Computed properties of Y2ScIrGa3Sn2 (Amm2)

Y2ScIrGa3Sn2 was modelled from Y2ScIrGa3Ge2 (Amm2) by replacing Ge by Sn.

Structure relaxed by r2SCAN in a DFT program. Relaxed separately: the hybrid HSE06, PBEsol and the machine-learned potential PET-MAD-S 1.6.

Computing times, on virtual CPUs of a shared AMD EPYC server
Method | k-points | One run
r2SCAN | 8×6×6 | 2.7 min on 1 CPU
PBEsol | 8×6×6 | 88 s on 1 CPU
HSE06 | 8×6×6 | 2.7 min on 8 CPUs
PET-MAD-S 1.6 | n/a | under 1 s on 1 CPU
One run is the wall time to compute the 9-atom cell from scratch, at fixed geometry with those k-points, plus any analysis of its bands, orbitals and charges, which differs between methods.

HSE06 tends to make a metal's bands too wide and its moments too large, so a GGA is often nearer to measurement. The density of states is a broadened average over interpolated bands, and can be 20% or more from the value at the Fermi level itself.

The crystal is orthorhombic (Amm2). Its primitive cell in POSCAR format:
Y2ScIrGa3Sn2
1.0
4.25 0 0
0 6.1012 3.6509
0 -6.1012 3.6509
Sc Ga Sn Y Ir
1 3 2 2 1
Direct
0 0.415 0.415
0.5 0.0016 0.0016
0.5 0.7911 0.5628
0.5 0.5628 0.7911
0.5 0.4491 0.1342
0.5 0.1342 0.4491
0 0.1878 0.7925
0 0.7925 0.1878
0 0.7797 0.7797

Property | Method and value
Formation energy (eV/atom) | r2SCAN gives −0.773, HSE06 gives −0.815, PBEsol gives −0.743, PET-MAD-S 1.6 gives −0.778
Volume per atom (Å³) | r2SCAN gives 21.04, HSE06 gives 20.95, PBEsol gives 20.46, PET-MAD-S 1.6 gives 21.05
Bulk modulus (GPa) | r2SCAN gives 85, PBEsol gives 88, PET-MAD-S 1.6 gives 75
Density of states within 0.4 eV of E_F (states/eV per atom) | r2SCAN gives 0.33, HSE06 gives 0.26, PBEsol gives 0.34
Shear modulus (GPa) | r2SCAN gives 52, PBEsol gives 53, PET-MAD-S 1.6 gives 43
Debye temperature from elasticity (K) | r2SCAN gives 313, PBEsol gives 317, PET-MAD-S 1.6 gives 286

It has no band gap in r2SCAN. It has none in HSE06 either.

At 0 K, PBEsol finds no imaginary vibration at the zone centre.